Relaxed structures: Rh5PdSe8

One point defect at a time was put into Rh5PdSe8: Rh vacancy (4-fold site); Se-on-Rh antisite (4-fold site); Se-on-Rh antisite (6-fold site). The perfect cell has 28 atoms. Its lattice was held, and the atoms relaxed.

Rh5PdSe8 (I-4m2), relaxed in r2SCAN:
{"group": "I-4m2", "cell": {"a": 7.323, "c": 10.356}, "sites": [["Pd", "2a", 0, 0, 0], ["Rh", "2d", 0, 0.5, 0.75], ["Rh", "8i", 0, 0.2519, 0.374], ["Se", "8i", 0, 0.2329, 0.616], ["Se", "8i", 0, 0.2725, 0.1363]]}

Rh5PdSe8 (I-4m2), relaxed in PBEsol:
{"group": "I-4m2", "cell": {"a": 7.256, "c": 10.262}, "sites": [["Pd", "2a", 0, 0, 0], ["Rh", "2d", 0, 0.5, 0.75], ["Rh", "8i", 0, 0.2507, 0.3746], ["Se", "8i", 0, 0.2332, 0.6161], ["Se", "8i", 0, 0.2721, 0.1362]]}

A neutral Rh vacancy (4-fold site) in Rh5PdSe8 (I-4m2), 28-atom cell, relaxed in r2SCAN:
{"group": "P-4m2", "cell": {"a": 7.323, "c": 10.356}, "sites": [["Pd", "2g", 0, 0.5, 0.2498], ["Rh", "1a", 0, 0, 0], ["Rh", "4j", 0, 0.2542, 0.6274], ["Rh", "4k", 0.2475, 0.5, 0.8743], ["Se", "4j", 0, 0.2278, 0.3875], ["Se", "4j", 0, 0.266, 0.8669], ["Se", "4k", 0.2309, 0.5, 0.6356], ["Se", "4k", 0.2731, 0.5, 0.1145]]}

A neutral Rh vacancy (4-fold site) in Rh5PdSe8 (I-4m2), 28-atom cell, relaxed in PBEsol:
{"group": "P-4m2", "cell": {"a": 7.256, "c": 10.262}, "sites": [["Pd", "2g", 0, 0.5, 0.2493], ["Rh", "1a", 0, 0, 0], ["Rh", "4j", 0, 0.2558, 0.6272], ["Rh", "4k", 0.2467, 0.5, 0.8729], ["Se", "4j", 0, 0.2268, 0.3865], ["Se", "4j", 0, 0.2656, 0.8665], ["Se", "4k", 0.2338, 0.5, 0.6334], ["Se", "4k", 0.2726, 0.5, 0.1135]]}

A neutral Se-on-Rh antisite (4-fold site) in Rh5PdSe8 (I-4m2), 28-atom cell, relaxed in r2SCAN:
28
Lattice="0 5.1781 -5.1781 0 5.1781 5.1781 10.3561 0 0" pbc="T T T"
Se 6.214 6.249 -4.051
Se 3.929 3.954 -3.934
Rh 3.802 6.457 -3.855
Rh 6.464 3.821 -3.801
Se 8.94 3.771 -3.75
Se 1.367 6.561 -3.719
Rh 2.581 2.581 -2.561
Se 8.915 1.41 -1.39
Se 6.625 3.765 -1.377
Se 3.798 6.571 -1.373
Se 1.367 8.918 -1.362
Rh 6.423 1.317 -1.297
Rh 9.12 3.88 -1.301
Rh 3.802 9.053 -1.259
Se 3.907 1.201 -1.181
Se 1.253 3.951 -1.167
Rh 1.35 6.431 -1.233
Se 9.261 6.334 -1.136
Se 6.214 9.25 -1.051
Pd 10.344 0.01 0.01
Pd 5.189 5.168 0.03
Se 9.326 4.089 1.109
Se 1.253 6.366 1.248
Rh 1.381 3.862 1.337
Rh 9.12 6.499 1.318
Se 3.799 3.755 1.443
Se 6.625 6.576 1.434
Se 7.355 2.984 2.214

A neutral Se-on-Rh antisite (4-fold site) in Rh5PdSe8 (I-4m2), 28-atom cell, relaxed in PBEsol:
28
Lattice="0 5.1311 -5.1311 0 5.1311 5.1311 10.2621 0 0" pbc="T T T"
Se 6.149 6.176 -4.004
Se 3.892 3.919 -3.899
Rh 6.4 3.776 -3.756
Rh 3.759 6.401 -3.82
Se 8.861 3.742 -3.722
Se 1.343 6.503 -3.694
Rh 2.559 2.557 -2.536
Se 8.837 1.41 -1.39
Se 3.759 6.508 -1.357
Se 1.343 8.845 -1.352
Rh 6.363 1.291 -1.271
Se 6.561 3.719 -1.35
Rh 9.033 3.856 -1.297
Rh 3.759 8.971 -1.25
Se 3.874 1.186 -1.166
Se 1.241 3.92 -1.161
Rh 1.332 6.381 -1.229
Se 9.167 6.287 -1.136
Se 6.149 9.155 -1.025
Pd 10.237 0.019 0.001
Pd 5.151 5.126 0.025
Se 9.257 4.061 1.091
Se 1.241 6.312 1.231
Rh 1.385 3.833 1.318
Rh 9.033 6.449 1.296
Se 3.785 3.725 1.426
Se 6.561 6.501 1.432
Se 7.334 2.932 2.219

A neutral Se-on-Rh antisite (6-fold site) in Rh5PdSe8 (I-4m2), 28-atom cell, relaxed in r2SCAN:
28
Lattice="0 5.1781 -5.1781 0 5.1781 5.1781 10.3561 0 0" pbc="T T T"
Se 3.826 3.976 -3.976
Se 6.484 3.879 -3.879
Rh 3.873 6.468 -3.865
Se 9.061 3.761 -3.761
Rh 2.554 2.565 -2.565
Se 8.956 1.411 -1.411
Se 3.754 6.589 -1.411
Rh 6.483 1.299 -1.299
Se 6.606 3.763 -1.316
Rh 9.06 3.879 -1.303
Rh 1.309 6.478 -1.3
Rh 3.873 9.043 -1.29
Se 3.96 1.196 -1.196
Se 1.201 3.976 -1.193
Se 9.18 6.386 -1.208
Pd 0.031 0.02 -0.02
Pd 5.151 5.167 0.011
Se 6.361 1.337 1.193
Se 9.185 3.982 1.196
Se 1.201 6.371 1.202
Rh 1.309 3.873 1.305
Rh 9.06 6.481 1.299
Se 1.41 1.417 1.416
Se 3.753 3.757 1.421
Se 6.606 6.494 1.415
Rh 7.791 2.602 2.576
Se 1.41 3.762 3.761
Se 6.361 3.985 3.841

A neutral Se-on-Rh antisite (6-fold site) in Rh5PdSe8 (I-4m2), 28-atom cell, relaxed in PBEsol:
28
Lattice="0 5.1311 -5.1311 0 5.1311 5.1311 10.2621 0 0" pbc="T T T"
Se 3.792 3.941 -3.941
Se 6.419 3.851 -3.851
Rh 3.841 6.405 -3.831
Se 8.987 3.728 -3.728
Rh 2.529 2.538 -2.538
Se 8.877 1.4 -1.4
Se 3.719 6.526 -1.395
Rh 6.419 1.285 -1.285
Se 6.548 3.729 -1.301
Rh 8.981 3.852 -1.288
Rh 1.291 6.414 -1.283
Rh 3.841 8.962 -1.274
Se 3.925 1.183 -1.183
Se 1.192 3.939 -1.179
Se 9.094 6.328 -1.197
Pd 0.034 0.025 -0.025
Pd 5.104 5.123 0.008
Se 6.299 1.324 1.179
Se 9.1 3.944 1.187
Se 1.192 6.31 1.192
Rh 1.293 3.841 1.29
Rh 8.981 6.419 1.279
Se 1.396 1.403 1.403
Se 3.72 3.724 1.407
Se 6.548 6.432 1.402
Rh 7.721 2.575 2.556
Se 1.396 3.728 3.728
Se 6.299 3.952 3.807
